Orthorhombic Ge4Al2TaNbO12 from first principles

Ge4Al2TaNbO12 was modelled from Pb2AlNbO6 (Pmm2; itself made from PbTiO3 by substitution) by replacing Pb by Ge, then replacing 50% of the Nb by Ta in an ordered pattern.

Method
We optimised the atoms and lattice with plane-wave r2SCAN in VASP, keeping the symmetry. We then ran the hybrid HSE06@PBE (GPAW) on the result. For comparison we relaxed it with PBEsol (GPAW).

Computing times, on virtual CPUs of a shared Intel Xeon server
Method | k-points | One run
r2SCAN (VASP) | 4×4×3 | not given
r2SCAN (GPAW) | 4×4×3 | 29 min on 8 CPUs
PBEsol (GPAW) | 4×4×3 | 4.2 min on 6 CPUs
r2SCAN+rVV10 (VASP) | 4×4×3 | not given
HSE06@PBE (GPAW) | 2×2×2 | 3.7 min on 4 CPUs
One run is the wall time to compute the 20-atom cell from scratch, at fixed geometry with those k-points, plus any analysis of its bands, orbitals and charges, which differs between methods.

Properties
Property | r2SCAN | HSE06@PBE | PBEsol
Band gap (eV) | 2.57 | 3.65 | 2.29
Formation energy (eV/atom) | −2.299 | n/a | −2.157
Volume per atom (Å³) | 12.09 | n/a | 11.96
Harmonic-mean electron mass (m_e) | 2.605 | n/a | 2.700
Harmonic-mean hole mass (m_e) | 0.79 | n/a | 0.76

In r2SCAN the gap is indirect; the valence edge is mainly O p and Ge s; the conduction edge is mainly Nb d and Ta d.

Stability
At 0 K, the machine-learned potential SevenNet-l3i5+D3(BJ) finds it unstable, with imaginary vibration at the zone centre (down to 62i cm⁻¹).

Structure
The crystal is orthorhombic, Pmm2 (No. 25), with a = 5.569 Å, b = 7.595 Å, c = 5.717 Å. Its sites are O 2h (1/2, 0.261, 0.037), 2g (0, 0.263, 0.535), 2e (0.248, 0, 0.751), 2e (0.251, 0, 0.252), 2f (0.226, 1/2, 0.783), 2f (0.276, 1/2, 0.283); Al 1d (1/2, 1/2, 0.960), 1b (0, 1/2, 0.457); Ta 1c (1/2, 0, 0.962); Nb 1a (0, 0, 0.460); Ge 2h (1/2, 0.299, 0.376), 2g (0, 0.299, 0.873).